Tetragonal Mo2NbSb from first principles

Mo2NbSb was built from Ta2NbSb (P42/mmc) by replacing Ta by Mo.

How was it computed?
Structure relaxed by r2SCAN in our DFT code. Relaxed separately: PBEsol (our DFT code) and the machine-learned potential PET-MAD-S 1.6.

Computing times, on virtual CPUs of a shared AMD EPYC server
Method | k-points | One run
r2SCAN (our DFT code) | 8×8×8 | 80 s on 1 CPU
PBEsol (our DFT code) | 8×8×8 | 44 s on 1 CPU
SCAN (GPAW) | 8×8×8 | not given
HSE06 (our DFT code) | 7×7×7 | 43 s on 8 CPUs
HSE03+SOC (our DFT code) | 7×7×7 | 2.1 min on 16 CPUs
PET-MAD-S 1.6 | n/a | under 1 s on 1 CPU
One run is the wall time to compute the 8-atom cell from scratch, at fixed geometry with those k-points, plus any analysis of its bands, orbitals and charges, which differs between methods.

The resistivity is only the part that phonons cause in a perfect, ordered crystal, by the Boltzmann equation with harmonic phonons and no thermal expansion. In tests, half of 74 compounds measured 1.1 to 2 times r2SCAN's value, or 1.2 to 2.1 times PBEsol's, in part from their defects. A quarter measured more, carbides often several times as much, and a few about a third less than was computed. The mean over directions is the inverse of the mean conductivity, and is near a polycrystal's value.

Where are the atoms?
data_Mo2NbSb
_symmetry_space_group_name_H-M 'P42/mmc'
_symmetry_Int_Tables_number 131
_cell_length_a 5.142
_cell_length_b 5.142
_cell_length_c 5.153
_cell_angle_alpha 90
_cell_angle_beta 90
_cell_angle_gamma 90
loop_
_atom_site_label
_atom_site_fract_x
_atom_site_fract_y
_atom_site_fract_z
Nb1 0.5 0.5 0.25
Sb1 0 0.5 0
Mo1 0.2478 0 0

What does the calculation predict?
Property | Method and value
Formation energy (eV/atom) | r2SCAN gives −0.088, PBEsol gives −0.104, PET-MAD-S 1.6 gives −0.125
Volume per atom (Å³) | r2SCAN gives 17.03, PBEsol gives 16.71, PET-MAD-S 1.6 gives 17.12
Resistivity from phonons at 300 K (mean over directions), in μΩ cm | r2SCAN gives 18.9, PBEsol gives 17.7
Bulk modulus (GPa) | PBEsol gives 222, PET-MAD-S 1.6 gives 191

It has no band gap in r2SCAN, and the states at the Fermi level are mainly Mo d and Nb d. It has none in HSE06 or HSE03+SOC either.

What is known of its stability?
At 0 K, r2SCAN finds no imaginary vibration in a supercell of 64 atoms.